Relaxed structures: In5Al3Sb8

One point defect at a time was put into In5Al3Sb8: In vacancy (site 1 of 5); Sb vacancy (site 5 of 8); Sb interstitial. The perfect cell has 48 atoms. Its lattice was held, and the atoms relaxed.

In5Al3Sb8 (Cm), relaxed in PBEsol:
{"group": "Cm", "cell": {"a": 7.82, "b": 4.515, "c": 29.568, "beta": 95.06}, "sites": [["Al", "2a", 0.0015, 0.5, 0.5046], ["Al", "2a", 0.1232, 0.5, 0.8697], ["Al", "2a", 0.2505, 0, 0.7515], ["In", "2a", 0.1267, 0, 0.3804], ["In", "2a", 0.2504, 0.5, 0.2513], ["In", "2a", 0.3741, 0, 0.122], ["In", "2a", 0.3757, 0.5, 0.6273], ["In", "2a", 0.4976, 0.5, 0.9927], ["Sb", "2a", 0.093, 0.5, 0.7789], ["Sb", "2a", 0.095, 0, 0.2851], ["Sb", "2a", 0.2187, 0.5, 0.1559], ["Sb", "2a", 0.2204, 0, 0.6613], ["Sb", "2a", 0.3423, 0, 0.0267], ["Sb", "2a", 0.3439, 0.5, 0.5315], ["Sb", "2a", 0.4657, 0.5, 0.8969], ["Sb", "2a", 0.4714, 0, 0.4143]]}

A neutral In vacancy (site 1 of 5) in In5Al3Sb8 (Cm), 48-atom cell, spin-polarized, relaxed in PBEsol:
47
Lattice="6.7726 3.9099 0 -0.0002 7.8202 0 -2.2575 1.3033 29.4529" pbc="T T T"
In 6.768 3.918 0.04
In 4.506 7.82 0.04
Sb 2.267 3.904 2.702
Sb 0.007 7.816 2.926
Sb 4.522 7.816 2.926
Al 0.046 2.624 3.653
Al 2.265 6.468 3.653
Al 4.485 10.444 3.656
Sb 0.019 2.611 6.372
Sb 2.263 6.498 6.372
Sb 4.509 10.43 6.374
Al 0.003 5.212 7.191
Al 4.526 5.212 7.189
Al 2.264 9.115 7.189
Sb 0.002 5.212 9.884
Sb 4.524 5.213 9.881
Sb 2.262 9.116 9.881
In 2.264 3.906 10.9
In 0.004 7.818 10.911
In 4.519 7.817 10.911
Sb 2.26 3.909 13.755
Sb 0.001 7.822 13.762
Sb 4.514 7.819 13.762
Al 0.002 2.61 14.586
Al 2.256 6.513 14.586
Al 4.517 10.425 14.586
Sb -0.001 2.615 17.275
Sb 2.25 6.513 17.275
Sb 4.52 10.424 17.275
In -0.001 5.214 18.337
In 4.515 5.214 18.298
In 2.257 9.124 18.298
Sb 4.511 5.216 21.126
Sb 2.253 9.125 21.126
Sb -0.005 5.216 21.173
In 2.269 3.903 22.194
In -0.004 7.841 22.196
In 4.495 7.813 22.196
Sb 2.268 3.904 25.013
Sb -0.007 7.849 25.015
Sb 4.487 7.811 25.015
In -0.007 2.642 26.111
In 2.223 6.505 26.111
In 4.533 10.416 26.103
Sb -0.004 3.12 28.918
Sb -1.837 6.274 28.906
Sb 1.811 6.263 28.918

A neutral In vacancy (site 1 of 5) in In5Al3Sb8 (Cm), 48-atom cell, spin-polarized, relaxed in r2SCAN:
47
Lattice="6.8006 3.9263 0 0 7.8527 0 -2.2669 1.3088 29.6358" pbc="T T T"
In -0.001 7.853 0.047
In 4.533 7.853 0.047
Sb 0 7.853 2.942
Sb 4.534 7.853 2.942
Sb 2.267 3.926 3.031
Al -0.02 2.606 3.76
Al 2.267 6.567 3.76
Al 4.555 10.458 3.759
Sb 0.006 2.621 6.472
Sb 2.267 6.537 6.472
Sb 4.528 10.473 6.472
Al 0 5.235 7.297
Al 4.534 5.235 7.296
Al 2.267 9.161 7.296
Sb 0 5.235 9.982
Sb 4.536 5.235 9.98
Sb 2.268 9.159 9.98
In 2.269 3.925 11.003
In 0.001 7.853 11.006
In 4.534 7.851 11.006
Sb 2.269 3.925 13.859
Sb 0.001 7.854 13.86
Sb 4.533 7.851 13.86
Al 0.001 2.62 14.683
Al 2.265 6.542 14.683
Al 4.538 10.468 14.682
Sb 0.001 2.623 17.366
Sb 2.262 6.54 17.366
Sb 4.539 10.467 17.366
In 0.001 5.235 18.418
In 4.535 5.235 18.388
In 2.268 9.161 18.388
Sb 4.533 5.236 21.219
Sb 2.266 9.161 21.219
Sb -0.001 5.235 21.259
In 2.28 3.919 22.275
In 4.52 7.845 22.276
In 0 7.868 22.276
Sb 2.282 3.918 25.101
Sb 4.515 7.844 25.102
Sb -0.002 7.873 25.102
In -0.002 2.645 26.182
In 2.242 6.532 26.182
In 4.555 10.458 26.181
Sb -0.001 3.035 28.993
Sb -1.908 6.337 28.992
Sb 1.905 6.336 28.993

A neutral Sb vacancy (site 5 of 8) in In5Al3Sb8 (Cm), 48-atom cell, relaxed in PBEsol:
47
Lattice="6.7726 3.9099 0 -0.0002 7.8202 0 -2.2575 1.3033 29.4529" pbc="T T T"
In 2.256 3.9 0.195
In 0.008 7.827 0.195
In 4.51 7.823 0.195
Sb 2.255 3.908 3.046
Sb 0.001 7.824 3.046
Sb 4.514 7.821 3.047
Al -0.002 2.608 3.894
Al 2.257 6.516 3.881
Al 4.515 10.428 3.881
Sb -0.003 2.609 6.599
Sb 2.256 6.517 6.577
Sb 4.514 10.428 6.577
Al -0.001 5.222 7.428
Al 4.507 5.21 7.428
Al 2.262 9.121 7.425
Sb 0 5.244 10.11
Sb 4.489 5.198 10.11
Sb 2.282 9.109 10.108
In 2.218 3.888 11.144
In 4.554 7.798 11.142
In -0.001 7.866 11.144
Sb 2.226 3.896 13.993
Sb 4.54 7.806 13.991
Sb -0.003 7.854 13.993
Al 2.255 6.519 14.776
Al 4.511 10.428 14.776
Al -0.004 2.609 14.976
Sb 2.263 6.518 17.419
Sb 4.516 10.422 17.419
In 0.007 4.673 17.905
In 4.986 5.478 17.905
In 1.789 9.394 17.911
Sb 0.003 5.19 20.796
Sb 4.537 5.223 20.796
Sb 2.241 9.133 20.801
In 2.246 3.901 21.869
In 0.002 7.834 21.869
In 4.533 7.81 21.869
Sb 2.275 3.92 24.721
Sb 0 7.8 24.721
Sb 4.499 7.83 24.722
In 0.001 2.606 25.732
In 2.258 6.516 25.785
In 4.516 10.427 25.785
Sb 0.002 2.606 28.583
Sb 2.256 6.516 28.62
Sb 4.515 10.428 28.62

A neutral Sb vacancy (site 5 of 8) in In5Al3Sb8 (Cm), 48-atom cell, relaxed in r2SCAN:
47
Lattice="6.8006 3.9263 0 0 7.8527 0 -2.2669 1.3088 29.6358" pbc="T T T"
In 2.266 3.919 0.208
In 0.006 7.857 0.208
In 4.53 7.855 0.208
Sb 2.265 3.925 3.07
Sb 0.001 7.855 3.07
Sb 4.533 7.853 3.07
Al -0.001 2.618 3.909
Al 2.266 6.544 3.901
Al 4.534 10.471 3.901
Sb -0.002 2.619 6.616
Sb 2.266 6.544 6.603
Sb 4.533 10.471 6.603
Al -0.001 5.241 7.447
Al 4.528 5.233 7.447
Al 2.27 9.159 7.445
Sb 4.519 5.227 10.132
Sb 0 5.252 10.132
Sb 2.28 9.154 10.131
In 2.243 3.913 11.163
In 4.556 7.84 11.161
In -0.001 7.88 11.163
Sb 2.264 3.927 14.027
Sb -0.002 7.855 14.027
Sb 4.534 7.853 14.025
Al -0.003 2.619 14.799
Al 2.266 6.545 14.873
Al 4.532 10.47 14.873
Sb 2.27 6.547 17.517
Sb 4.533 10.466 17.517
In 0.005 4.718 18.085
In 4.984 5.489 18.085
In 1.813 9.424 18.088
Sb 0.002 5.212 20.991
Sb 4.555 5.245 20.991
Sb 2.249 9.172 20.993
In 2.26 3.92 22.053
In 4.545 7.846 22.052
In 0.002 7.862 22.053
Sb 2.281 3.934 24.915
Sb 0.001 7.837 24.915
Sb 4.521 7.86 24.916
In 0.001 2.617 25.929
In 2.268 6.543 25.97
In 4.535 10.47 25.97
Sb 0.001 2.617 28.789
Sb 2.266 6.543 28.817
Sb 4.534 10.471 28.817

A neutral Sb interstitial in In5Al3Sb8 (Cm), 48-atom cell, relaxed in PBEsol:
49
Lattice="6.7726 3.9099 0 -0.0002 7.8202 0 -2.2575 1.3033 29.4529" pbc="T T T"
In 0.017 0.015 0.036
In 2.265 3.916 0.286
In 4.539 7.853 0.278
Sb 1.193 1.032 2.61
Sb 6.511 10.236 2.616
Sb 2.379 4.091 3.123
Sb 4.453 7.682 3.114
Al 0.071 2.938 3.989
Al 2.149 6.622 3.962
Al 4.295 10.254 3.989
Sb -0.093 2.717 6.625
Sb 2.118 6.633 6.612
Sb 4.404 10.504 6.626
Al 4.395 5.317 7.339
Al -0.114 5.307 7.423
Al 2.15 9.228 7.423
Sb 4.441 5.292 9.996
Sb -0.072 5.298 10.064
Sb 2.179 9.198 10.064
In 2.198 3.993 11.02
In -0.086 7.906 11.031
In 4.445 7.884 11.019
Sb 2.226 3.969 13.831
Sb -0.043 7.88 13.84
Sb 4.478 7.87 13.83
Al -0.029 2.665 14.607
Al 2.221 6.572 14.609
Al 4.48 10.475 14.607
Sb 0.003 2.649 17.256
Sb 2.251 6.554 17.26
Sb 4.51 10.453 17.256
In 4.519 5.244 18.218
In -0.002 5.25 18.252
In 2.254 9.157 18.252
Sb 0.031 5.224 21.047
Sb 4.569 5.213 21.01
Sb 2.29 9.137 21.047
In 2.309 3.934 22.01
In 0.041 7.827 22.045
In 4.546 7.81 22.009
Sb 2.397 3.904 24.801
Sb 4.614 7.745 24.8
Sb 0.088 7.799 24.841
In 0.151 2.607 25.798
In 4.616 10.338 25.795
In 2.345 6.495 25.854
Sb 0.071 2.645 28.593
Sb 4.545 10.386 28.591
Sb 2.235 6.557 28.666

A neutral Sb interstitial in In5Al3Sb8 (Cm), 48-atom cell, relaxed in r2SCAN:
49
Lattice="6.8006 3.9263 0 0 7.8527 0 -2.2669 1.3088 29.6358" pbc="T T T"
In 4.601 7.957 0.233
In 2.395 3.989 0.278
Sb 0.903 0.834 2.615
Sb 6.453 10.118 2.772
Sb 2.353 3.912 3.149
Sb 4.317 7.65 3.084
Al -0.048 2.886 3.948
Al 2.091 6.456 3.992
Al 4.264 10.166 4.136
Sb -0.135 2.664 6.615
Sb 2.098 6.597 6.65
Sb 4.375 10.477 6.749
Al 4.384 5.288 7.41
Al -0.136 5.257 7.48
Al 2.1 9.201 7.491
Sb -0.097 5.263 10.128
Sb 4.434 5.272 10.073
Sb 2.144 9.186 10.136
In 2.182 3.962 11.101
In -0.12 7.882 11.115
In 4.431 7.88 11.097
Sb 2.232 3.973 13.924
Sb -0.05 7.897 13.935
Sb 4.489 7.895 13.922
Al -0.034 2.667 14.705
Al 2.228 6.59 14.714
Al 4.495 10.511 14.72
Sb 0.012 2.677 17.359
Sb 2.267 6.596 17.37
Sb 4.536 10.518 17.375
In 4.551 5.293 18.339
In 0.007 5.288 18.369
In 2.271 9.213 18.365
Sb 4.626 5.311 21.145
Sb 0.067 5.294 21.179
Sb 2.328 9.227 21.173
In 2.37 4.007 22.123
In 0.071 7.909 22.169
In 4.595 7.919 22.161
Sb 2.484 4.02 24.928
Sb 0.124 7.913 24.983
Sb 4.656 7.92 24.974
In 0.202 2.728 25.826
In 2.391 6.612 25.99
In 4.686 10.51 26.031
Sb 0.231 2.797 28.627
Sb 2.345 6.654 28.823
Sb -2.144 6.617 28.864
In -2.055 1.497 29.529
